Crystal record: ZrMnPt2 (I4/mmm)

The starting structure is a calculated one from the Alexandria database (agm002345078).

How was it computed?
The geometry is from r2SCAN (our DFT code, 500 eV cutoff) under symmetry constraints. Single-point runs followed with the hybrid HSE06 (our DFT code). Values from PBEsol (our DFT code) follow a separate relaxation.

Computing times, on virtual CPUs of a shared AMD EPYC server
Method | k-points | One run
r2SCAN (our DFT code) | 14×14×14 | 2.3 min on 1 CPU
r2SCAN (VASP) | 14×14×14 | not given
PBEsol (our DFT code) | 14×14×14 | 81 s on 1 CPU
mBEEF (VASP) | 14×14×14 | not given
r2SCAN (our DFT code, second run) | 14×14×14 | 74 s on 2 CPUs
HSE06 (our DFT code) | 13×13×13 | 52 s on 16 CPUs
PBEsol+DMFT (w2dynamics) | 10×10×10 | not given
One run is the wall time to compute the 4-atom cell from scratch, at fixed geometry with those k-points, plus any analysis of its bands, orbitals and charges, which differs between methods. DMFT's k-points and times are for primitive cells, which can have fewer atoms, and one run covers its bands and all the iterations of its loop.

r2SCAN tends to overstate a metal's moments. The formation energy's elemental references include antiferromagnetic fcc Mn. HSE06 tends to make a metal's bands too wide and its moments too large, so a GGA is often nearer to measurement. Bulk ZrMnPt2 was computed with parallel spins. At its relaxed geometry under PBEsol, the lower of two antiparallel starts ends about 25 meV per magnetic atom higher, and no other order was tried. That test may not hold for r2SCAN, which finds much larger moments.

Where are the atoms?
data_ZrMnPt2
_symmetry_space_group_name_H-M 'I4/mmm'
_symmetry_Int_Tables_number 139
_cell_length_a 4.107
_cell_length_b 4.107
_cell_length_c 7.804
_cell_angle_alpha 90
_cell_angle_beta 90
_cell_angle_gamma 90
loop_
_atom_site_label
_atom_site_fract_x
_atom_site_fract_y
_atom_site_fract_z
Mn1 0 0 0.5
Zr1 0 0 0
Pt1 0 0.5 0.25

What does the calculation predict?
Property | Method and value
Formation energy (eV/atom) | r2SCAN gives −0.913, PBEsol gives −0.719
Spin moment per atom (μB) | r2SCAN gives 1.04, HSE06 gives 1.14, PBEsol gives 0.86
Volume per atom (Å³) | r2SCAN gives 16.46, PBEsol gives 15.72
Bulk modulus (GPa) | PBEsol gives 193

It has no band gap in r2SCAN. It has none in HSE06 either. The machine-learned potential PET-OMat-S disagrees on the bulk modulus, giving 128 GPa. Dynamical mean-field theory (PBEsol+DMFT in w2dynamics; U = 6 eV and J = 0.76 eV on Mn d) describes the paramagnet at 600 K. Such results depend on U and J. The paramagnet is a bad metal, in which d electrons of Mn scatter too strongly to form quasiparticles, so it has no mass enhancement. It has unscreened d moments of up to 3.6 μB.

What is known of its stability?
At 0 K, PBEsol finds no imaginary vibration at the zone centre.